Computed properties of Mg2CuO2Cl2 (I4/mmm)

This crystal was modelled from Ca2CuO2Cl2 (I4/mmm) by replacing Ca by Mg.

The geometry is from rev-vdW-DF2 (VASP, 520 eV cutoff) under symmetry constraints.

Computing times, on virtual CPUs of a shared server
Method | k-points | One run
rev-vdW-DF2 (VASP) | 9×9×9 | 2.6 min on 1 CPU
TPSS (VASP) | 9×9×9 | 7.3 min on 1 CPU
One run is the wall time to compute the 7-atom cell from scratch, at fixed geometry with those k-points, plus any analysis of its bands, orbitals and charges, which differs between methods.

A machine-learned potential finds that this structure, once disturbed, distorts and gains at least 199 meV per atom. The density of states is a broadened average over interpolated bands, and can be 20% or more from the value at the Fermi level itself.

The crystal is tetragonal, I4/mmm (No. 139), with a = 3.718 Å, c = 15.184 Å. Its sites are O 4c (0, 1/2, 0); Cl 4e (0, 0, 0.1759); Mg 4e (0, 0, 0.4090); Cu 2a (0, 0, 0).

Method | Formation energy (eV/atom) | Volume per atom (Å³) | Density of states at E_F (states/eV per atom)
rev-vdW-DF2 | −1.596 | 14.99 | 0.13

It has no band gap in rev-vdW-DF2, and the states at the Fermi level are mainly Cu d and O p. Local-orbital LDA in the program SIESTA disagrees on the volume per atom, giving 13.57 Å³.

At 0 K, local-orbital LDA in the program SIESTA finds it unstable, with imaginary vibration at the zone centre (down to 78i cm⁻¹).